Hexagonal Sc2GeC from first principles

This crystal was built from Sc2GeN (P63/mmc) by replacing N by C.

How was it computed?
The DFT code relaxed the cell in PBEsol, with the DFT code's soft PAW datasets, plane waves to 420 eV, Gaussian smearing of 0.1 eV. A copy was also relaxed with the machine-learned potential MACE-MPA-0 and r2SCAN.

Computing times, on virtual CPUs of a shared AMD EPYC server
Method | k-points | One run
PBEsol | 13×13×3 | 28 s on 1 CPU
r2SCAN | 13×13×3 | 50 s on 1 CPU
MACE-MPA-0 | n/a | under 1 s on 1 CPU
One run is the wall time to compute the 8-atom cell from scratch, at fixed geometry with those k-points, plus any analysis of its bands, orbitals and charges, which differs between methods.

A machine-learned potential finds that this structure, once disturbed, distorts and gains at least 7 meV per atom. The formation energy's elemental references include diamond-cubic C. The density of states is a broadened average over interpolated bands, and can be 20% or more from the value at the Fermi level itself.

Where are the atoms?
data_Sc2GeC
_symmetry_space_group_name_H-M 'P63/mmc'
_symmetry_Int_Tables_number 194
_cell_length_a 3.281
_cell_length_b 3.281
_cell_length_c 13.931
_cell_angle_alpha 90
_cell_angle_beta 90
_cell_angle_gamma 120
loop_
_atom_site_label
_atom_site_fract_x
_atom_site_fract_y
_atom_site_fract_z
C1 0 0 0
Sc1 0.6667 0.3333 0.088
Ge1 0.3333 0.6667 0.25

What does the calculation predict?
Property | Method and value
Formation energy (eV/atom) | PBEsol gives −0.709, MACE-MPA-0 gives −0.672, r2SCAN gives −0.799
Volume per atom (Å³) | PBEsol gives 16.24, MACE-MPA-0 gives 16.71, r2SCAN gives 16.66
Bulk modulus (GPa) | PBEsol gives 109, MACE-MPA-0 gives 96
Density of states at E_F (states/eV per atom) | PBEsol gives 0.29, r2SCAN gives 0.18
Shear modulus (GPa) | PBEsol gives 75, MACE-MPA-0 gives 67

It has no band gap in PBEsol, and the states at the Fermi level are mainly Sc d and Ge p.

What is known of its stability?
At 0 K, PBEsol finds no imaginary vibration at the zone centre, though MACE-MPA-0 finds it unstable, with imaginary vibration in a supercell of 32 atoms (down to 45i cm⁻¹).